Relaxed structures: RbK2LaI6

In RbK2LaI6, every I atom was replaced by Cl or Br. Each began in the structure of RbK2LaI6, and the atoms and the lattice relaxed within its symmetry.

RbK2LaI6 (R3), relaxed in MS0 (VASP):
{"group": "R3", "cell": {"a": 8.823, "c": 23.235}, "sites": [["I", "9b", 0.0073, 0.7219, 0.4032], ["I", "9b", 0.0127, 0.3785, 0.2295], ["K", "3a", 0, 0, 0.2892], ["K", "3a", 0, 0, 0.8016], ["La", "3a", 0, 0, 0.4895], ["Rb", "3a", 0, 0, 0.0007]]}

RbK2LaCl6 (R3), relaxed in PBEsol (our DFT code):
{"group": "R3", "cell": {"a": 7.759, "c": 20.216}, "sites": [["Cl", "9b", 0.0048, 0.7296, 0.4047], ["Cl", "9b", 0.0051, 0.3769, 0.2282], ["K", "3a", 0, 0, 0.2868], ["K", "3a", 0, 0, 0.7959], ["La", "3a", 0, 0, 0.4936], ["Rb", "3a", 0, 0, 0.004]]}

RbK2LaCl6 (R3), relaxed in MS0 (VASP):
{"group": "R3", "cell": {"a": 7.837, "c": 20.437}, "sites": [["Cl", "9b", 0.0436, 0.3407, 0.1052], ["Cl", "9b", 0.063, 0.6727, 0.2619], ["K", "3a", 0, 0, 0.2034], ["K", "3a", 0, 0, 0.7134], ["La", "3a", 0, 0, 0.5068], ["Rb", "3a", 0, 0, 0.9961]]}

RbK2LaBr6 (R3), relaxed in MS0 (VASP):
{"group": "R3", "cell": {"a": 8.231, "c": 21.533}, "sites": [["Br", "9b", 0.0446, 0.3426, 0.1045], ["Br", "9b", 0.0597, 0.673, 0.2627], ["K", "3a", 0, 0, 0.2016], ["K", "3a", 0, 0, 0.7126], ["La", "3a", 0, 0, 0.5082], ["Rb", "3a", 0, 0, 0.9971]]}

RbK2LaBr6 (R3), held on the lattice of RbK2LaI6, relaxed in r2SCAN (our DFT code):
{"group": "R3", "cell": {"a": 8.792, "c": 23.112}, "sites": [["Br", "9b", 0.0195, 0.4015, 0.2228], ["Br", "9b", 0.0723, 0.6731, 0.0737], ["K", "3a", 0, 0, 0.2965], ["K", "3a", 0, 0, 0.7994], ["La", "3a", 0, 0, 0.4898], ["Rb", "3a", 0, 0, 0.0037]]}

RbK2LaBr6 (R3), held on the lattice of RbK2LaI6, relaxed in PBEsol (our DFT code):
{"group": "R3", "cell": {"a": 8.713, "c": 22.589}, "sites": [["Br", "9b", 0.0186, 0.4017, 0.2228], ["Br", "9b", 0.0736, 0.6737, 0.0732], ["K", "3a", 0, 0, 0.296], ["K", "3a", 0, 0, 0.7991], ["La", "3a", 0, 0, 0.4903], ["Rb", "3a", 0, 0, 0.0055]]}

RbK2LaBr6 (R3), held on the lattice of RbK2LaI6, relaxed in MS0 (VASP):
{"group": "R3", "cell": {"a": 8.823, "c": 23.242}, "sites": [["Br", "9b", 0.0049, 0.739, 0.5929], ["Br", "9b", 0.0685, 0.3548, 0.1114], ["K", "3a", 0, 0, 0.2002], ["K", "3a", 0, 0, 0.7032], ["La", "3a", 0, 0, 0.5103], ["Rb", "3a", 0, 0, 0.9943]]}
